Relaxed structures: ZrB2

In ZrB2, one B atom in 16 was replaced by C, O or Cl. All runs used one cell of 24 atoms, in which the atoms and the lattice relaxed.

C substituting for B in ZrB2 (P6/mmm), 1 in 16, relaxed in r2SCAN:
{"group": "P-6m2", "cell": {"a": 6.29, "c": 7.131}, "sites": [["B", "1b", 0, 0, 0.5], ["B", "1e", "2/3", "1/3", 0], ["B", "1f", "2/3", "1/3", 0.5], ["B", "3j", 0.1642, 0.3284, 0], ["B", "3j", 0.5013, 0.0026, 0], ["B", "3k", 0.1667, 0.3334, 0.5], ["B", "3k", 0.5001, 0.0002, 0.5], ["C", "1a", 0, 0, 0], ["Zr", "2h", "1/3", "2/3", 0.2498], ["Zr", "6n", 0.3332, 0.1666, 0.2508]]}

C substituting for B in ZrB2 (P6/mmm), 1 in 16, relaxed in PBE:
{"group": "P-6m2", "cell": {"a": 6.3, "c": 7.109}, "sites": [["B", "1b", 0, 0, 0.5], ["B", "1e", "2/3", "1/3", 0], ["B", "1f", "2/3", "1/3", 0.5], ["B", "3j", 0.1641, 0.3282, 0], ["B", "3j", 0.5012, 0.0024, 0], ["B", "3k", 0.1667, 0.3334, 0.5], ["B", "3k", 0.5001, 0.0002, 0.5], ["C", "1a", 0, 0, 0], ["Zr", "2h", "1/3", "2/3", 0.2498], ["Zr", "6n", 0.333, 0.1665, 0.2506]]}

O substituting for B in ZrB2 (P6/mmm), 1 in 16, relaxed in r2SCAN:
24
Lattice="6.4683 -0.0423 0 -3.2708 5.5806 0 0 0 6.9933" pbc="T T T"
Zr 6.424 -0.012 0.039
Zr 1.547 2.788 0.039
Zr 4.768 2.782 0
B 1.776 0.817 1.763
B 4.648 0.867 1.763
O 0.573 1.512 1.763
B 3.224 1.838 1.763
B 3.158 3.712 1.763
B -0.102 3.885 1.763
B -1.655 4.634 1.763
B 1.518 4.658 1.763
Zr 3.21 -0.011 3.535
Zr 6.424 -0.012 3.487
Zr 1.547 2.788 3.487
Zr 4.768 2.782 3.526
B 1.564 0.94 5.26
B 4.813 0.926 5.26
B -0.058 1.876 5.26
B 3.176 1.856 5.26
B -0.07 3.714 5.26
B 3.176 3.701 5.26
B 1.555 4.637 5.26
B -1.694 4.666 5.26
Zr 3.21 -0.011 6.984

O substituting for B in ZrB2 (P6/mmm), 1 in 16, relaxed in PBE:
24
Lattice="6.4693 -0.0392 0 -3.2686 5.583 0 0 0 6.9882" pbc="T T T"
Zr 6.425 -0.011 0.035
Zr 1.551 2.791 0.035
Zr 4.771 2.786 -0.001
B 1.775 0.82 1.762
B 4.652 0.867 1.762
O 0.558 1.522 1.762
B 3.225 1.845 1.762
B 3.161 3.715 1.762
B -0.096 3.888 1.762
B -1.656 4.634 1.762
B 1.525 4.66 1.762
Zr 3.21 -0.009 3.534
Zr 6.425 -0.011 3.488
Zr 1.551 2.791 3.488
Zr 4.771 2.786 3.524
B 1.565 0.941 5.256
B 4.814 0.928 5.256
B -0.056 1.877 5.256
B 3.178 1.859 5.256
B -0.068 3.717 5.256
B 3.179 3.705 5.256
B 1.558 4.641 5.256
B -1.692 4.668 5.256
Zr 3.21 -0.009 6.977

Cl substituting for B in ZrB2 (P6/mmm), 1 in 16, relaxed in r2SCAN:
{"group": "P-6m2", "cell": {"a": 6.442, "c": 7.364}, "sites": [["B", "1b", 0, 0, 0.5], ["B", "1e", "2/3", "1/3", 0], ["B", "1f", "2/3", "1/3", 0.5], ["B", "3j", 0.2346, 0.4692, 0], ["B", "3j", 0.5065, 0.013, 0], ["B", "3k", 0.1632, 0.3264, 0.5], ["B", "3k", 0.5027, 0.0053, 0.5], ["Cl", "1a", 0, 0, 0], ["Zr", "2h", "1/3", "2/3", 0.2865], ["Zr", "6n", 0.3404, 0.1702, 0.2611]]}

Cl substituting for B in ZrB2 (P6/mmm), 1 in 16, relaxed in PBE:
{"group": "P-6m2", "cell": {"a": 6.448, "c": 7.261}, "sites": [["B", "1b", 0, 0, 0.5], ["B", "1e", "2/3", "1/3", 0], ["B", "1f", "2/3", "1/3", 0.5], ["B", "3j", 0.2106, 0.4212, 0], ["B", "3j", 0.5031, 0.0062, 0], ["B", "3k", 0.1649, 0.3297, 0.5], ["B", "3k", 0.5012, 0.0024, 0.5], ["Cl", "1a", 0, 0, 0], ["Zr", "2h", "1/3", "2/3", 0.2748], ["Zr", "6n", 0.3408, 0.1704, 0.2593]]}
